Monoclinic Zr2TiPdSi4 from first principles

This crystal was modelled from Zr2TiPtSi4 (Pm; itself made from TiSi by substitution) by replacing Pt by Pd.

Structure relaxed by PBE in the program GPAW. Also run on that structure: SCAN (VASP). Relaxed separately: the machine-learned potential PET-OMat-S.

Computing times, on virtual CPUs of a shared server
Method | k-points | One run
PBE (GPAW) | 7×10×5 | 2.4 min on 6 CPUs
SCAN (VASP) | 7×10×5 | not given
PET-OMat-S | n/a | under 1 s on 1 CPU
One run is the wall time to compute the 8-atom cell from scratch, at fixed geometry with those k-points, plus any analysis of its bands, orbitals and charges, which differs between methods.

The density of states is a broadened average over interpolated bands, and can be 20% or more from the value at the Fermi level itself.

The crystal is monoclinic (Pm). Its primitive cell in extended XYZ format, in Å:
8
Lattice="5.1043 0 -0.0285 0 3.71 0 -0.0377 0 7.0646" pbc="T T T"
Si 4.304 1.855 3.838
Si 0.74 0 3.311
Si 1.849 0 6.695
Si 3.246 1.855 0.416
Ti 3.23 0 2.273
Zr 4.393 0 5.817
Zr 0.608 1.855 1.364
Pd 1.897 1.855 4.431

At 0 K, PET-OMat-S finds no imaginary vibration in a supercell of 32 atoms.

Property | PBE | PET-OMat-S | SCAN
Formation energy (eV/atom) | −0.642 | −0.656 | n/a
Volume per atom (Å³) | 16.72 | 16.57 | n/a
Bulk modulus (GPa) | n/a | 123 | n/a
Density of states at E_F (states/eV per atom) | 0.56 | n/a | 0.50

It has no band gap in PBE, and the states at the Fermi level are mainly Ti d and Zr d.